Relaxed structures: Al3P2As

In Al3P2As, every Al atom was replaced by Ga or In. Each began in the structure of Al3P2As, and the atoms and the lattice relaxed within its symmetry.

Al3P2As (Imm2), relaxed in LDA (GPAW):
{"group": "Imm2", "cell": {"a": 3.893, "b": 11.671, "c": 5.498}, "sites": [["Al", "2a", 0, 0, 0.0108], ["Al", "4d", 0, 0.3292, 0.9945], ["As", "2b", 0, 0.5, 0.2489], ["P", "4d", 0, 0.1675, 0.2506]]}

Ga3P2As (Imm2), relaxed in r2SCAN (VASP):
{"group": "Imm2", "cell": {"a": 3.904, "b": 11.707, "c": 5.517}, "sites": [["As", "2b", 0, 0.5, 0.7507], ["Ga", "2a", 0, 0, 0.9886], ["Ga", "4d", 0, 0.3289, 0.0057], ["P", "4d", 0, 0.1674, 0.7496]]}

Ga3P2As (Imm2), relaxed in LDA (GPAW):
{"group": "Imm2", "cell": {"a": 3.892, "b": 11.665, "c": 5.494}, "sites": [["As", "2b", 0, 0.5, 0.2492], ["Ga", "2a", 0, 0, 0.0105], ["Ga", "4d", 0, 0.3293, 0.9947], ["P", "4d", 0, 0.1674, 0.2505]]}

Ga3P2As (Imm2), held on the lattice of Al3P2As, relaxed in r2SCAN (VASP):
{"group": "Imm2", "cell": {"a": 3.918, "b": 11.749, "c": 5.536}, "sites": [["As", "2b", 0, 0.5, 0.2493], ["Ga", "2a", 0, 0, 0.0115], ["Ga", "4d", 0, 0.3289, 0.9943], ["P", "4d", 0, 0.1674, 0.2503]]}

Ga3P2As (Imm2), held on the lattice of Al3P2As, relaxed in LDA (GPAW):
{"group": "Imm2", "cell": {"a": 3.893, "b": 11.671, "c": 5.498}, "sites": [["As", "2b", 0, 0.5, 0.2492], ["Ga", "2a", 0, 0, 0.0105], ["Ga", "4d", 0, 0.3293, 0.9947], ["P", "4d", 0, 0.1674, 0.2505]]}
